Relaxed structures: CdS

Shear strain was applied to CdS between [001] and [110]. The strain is the decrease of the right angle between them, in hundredths of a radian. Only the atoms relaxed in the strained cells.

CdS (F-43m), +1.5% shear strain between [001] and [110], relaxed in PBEsol (Quantum ESPRESSO):
{"group": "Cm", "cell": {"a": 7.095, "b": 4.126, "c": 4.126, "beta": 124.69}, "sites": [["Cd", "2a", 0, 0, 0.9976], ["S", "2a", 0.25, 0.5, 0.2524]]}

CdS (F-43m), +3% shear strain between [001] and [110], relaxed in PBEsol (Quantum ESPRESSO):
{"group": "Cm", "cell": {"a": 7.045, "b": 4.126, "c": 4.126, "beta": 124.11}, "sites": [["Cd", "2a", 0.0001, 0, 0.9953], ["S", "2a", 0.2499, 0.5, 0.2547]]}

CdS (F-43m), +4.5% shear strain between [001] and [110], relaxed in PBEsol (Quantum ESPRESSO):
{"group": "Cm", "cell": {"a": 6.995, "b": 4.126, "c": 4.127, "beta": 123.54}, "sites": [["Cd", "2a", 0.0002, 0, 0.9931], ["S", "2a", 0.2498, 0.5, 0.2569]]}
